Relaxed structures: Nb2GaN

Films of Nb2GaN were cut with (10-10) or (11-20) faces. Each has the bulk's composition, and bare surfaces. Indices refer to the conventional cell of the ordered crystal (P63/mmc). The in-plane lattice was held at the bulk's, and all atoms relaxed.

The (10-10) surface of Nb2GaN (P63/mmc), 10.8 Å film, relaxed in PBEsol:
32
Lattice="3.1243 0 0 0 13.1912 0 0 0 22.9201" pbc="T T F"
Ga 0 3.298 6.701
Nb 0 8.181 6.84
Nb 0 11.606 6.84
N 1.562 6.863 7.257
N 1.562 12.924 7.257
Nb 0 0.945 8.153
Nb 0 5.651 8.153
Ga 0 9.893 8.758
Ga 1.562 3.298 9.017
Nb 1.562 7.75 9.328
Nb 1.562 12.037 9.328
N 0 0.042 10.119
N 0 6.554 10.119
Nb 1.562 1.211 10.976
Nb 1.562 5.385 10.976
Ga 1.562 9.893 11.089
Ga 0 3.298 11.831
Nb 0 7.806 11.944
Nb 0 11.98 11.944
N 1.562 6.638 12.802
N 1.562 13.149 12.802
Nb 0 1.154 13.592
Nb 0 5.441 13.592
Ga 0 9.893 13.903
Ga 1.562 3.298 14.162
Nb 1.562 7.541 14.768
Nb 1.562 12.246 14.768
N 0 0.267 15.663
N 0 6.328 15.663
Nb 1.562 1.585 16.08
Nb 1.562 5.011 16.08
Ga 1.562 9.893 16.219

The (11-20) surface of Nb2GaN (P63/mmc), 7.8 Å film, relaxed in PBEsol:
40
Lattice="13.1912 0 0 0 5.4115 0 0 0 19.2481" pbc="T T F"
N 0 2.706 6.398
N 6.596 2.706 6.398
Nb 1.088 1.063 6.667
Nb 5.508 1.063 6.667
Nb 7.683 4.349 6.667
Nb 12.104 4.349 6.667
Ga 9.893 0.621 6.751
Ga 3.298 4.791 6.751
Nb 7.757 1.827 8.041
Nb 12.03 1.827 8.041
Ga 3.298 1.881 8.01
Ga 9.893 3.53 8.01
Nb 1.162 3.584 8.041
Nb 5.434 3.584 8.041
N 0 0 8.08
N 6.596 0 8.08
Nb 1.2 0.897 9.624
Nb 5.396 0.897 9.624
Ga 9.893 0.934 9.624
N 0 2.706 9.624
N 6.596 2.706 9.624
Ga 3.298 4.477 9.624
Nb 7.796 4.514 9.624
Nb 11.991 4.514 9.624
N 0 0 11.168
N 6.596 0 11.168
Nb 7.757 1.827 11.207
Nb 12.03 1.827 11.207
Ga 3.298 1.881 11.239
Ga 9.893 3.53 11.239
Nb 1.162 3.584 11.207
Nb 5.434 3.584 11.207
Ga 9.893 0.621 12.497
Ga 3.298 4.791 12.497
Nb 1.088 1.063 12.581
Nb 5.508 1.063 12.581
Nb 7.683 4.349 12.581
Nb 12.104 4.349 12.581
N 0 2.706 12.85
N 6.596 2.706 12.85
